Relaxed structures: CaCo2As2

Films of CaCo2As2 with (100) faces were cut to different thicknesses. Each has the bulk's composition, and bare surfaces. Indices refer to the conventional cell of the ordered crystal (P4/nmm). The in-plane lattice was held at the bulk's, and all atoms relaxed.

CaCo2As2 (P4/nmm), spin-polarized, relaxed in PBEsol:
{"group": "P4/nmm", "origin": 2, "cell": {"a": 4.052, "c": 9.347}, "sites": [["As", "2b", 0.25, 0.75, 0.5], ["As", "2c", 0.25, 0.25, 0.1311], ["Ca", "2c", 0.25, 0.25, 0.7472], ["Co", "2a", 0.25, 0.75, 0], ["Co", "2c", 0.25, 0.25, 0.3803]]}

The (100) surface of CaCo2As2 (P4/nmm), 4.0 Å film, spin-polarized, relaxed in PBEsol:
10
Lattice="4.0525 0 0 0 9.3468 0 0 0 15.0235" pbc="T T F"
As 2.024 4.44 6.023
Ca 4.05 6.859 6.378
As 4.05 1.54 6.64
Co 2.024 0.31 6.965
Co 4.05 3.904 6.974
Co 2.024 5.443 8.05
Co 4.05 9.037 8.058
As 2.024 7.807 8.384
Ca 2.024 2.487 8.645
As 4.05 4.907 9

The (100) surface of CaCo2As2 (P4/nmm), 6.1 Å film, spin-polarized, relaxed in PBEsol:
15
Lattice="4.0525 0 0 0 9.3468 0 0 0 17.047" pbc="T T F"
As 2.024 4.669 6.25
As 4.05 1.178 6.541
Co 4.05 3.576 6.504
Ca 4.05 6.963 6.497
Co 2.024 0.2 7.01
Ca 2.024 2.496 8.524
As 4.05 4.657 8.524
Co 2.024 5.663 8.524
As 2.024 7.914 8.524
Co 4.05 9.269 8.524
Co 2.024 0.2 10.037
As 4.05 1.178 10.506
Co 4.05 3.576 10.543
Ca 4.05 6.963 10.55
As 2.024 4.669 10.797

The (100) surface of CaCo2As2 (P4/nmm), 8.1 Å film, spin-polarized, relaxed in PBEsol:
20
Lattice="4.0525 0 0 0 9.3468 0 0 0 19.0706" pbc="T T F"
As 2.023 4.675 6.217
Co 4.049 3.561 6.444
Ca 4.049 7.02 6.546
As 4.049 1.148 6.575
Co 2.023 0.176 7
Co 2.023 5.704 8.444
Ca 2.023 2.472 8.475
As 4.049 4.638 8.466
As 2.023 7.998 8.627
Co 4.049 9.308 8.617
As 4.049 1.349 10.443
Co 2.023 0.039 10.454
Co 4.049 3.643 10.626
As 2.023 4.709 10.604
Ca 4.049 6.875 10.596
Co 4.049 9.171 12.07
Ca 2.023 2.327 12.524
As 2.023 8.198 12.496
Co 2.023 5.786 12.626
As 4.049 4.672 12.853
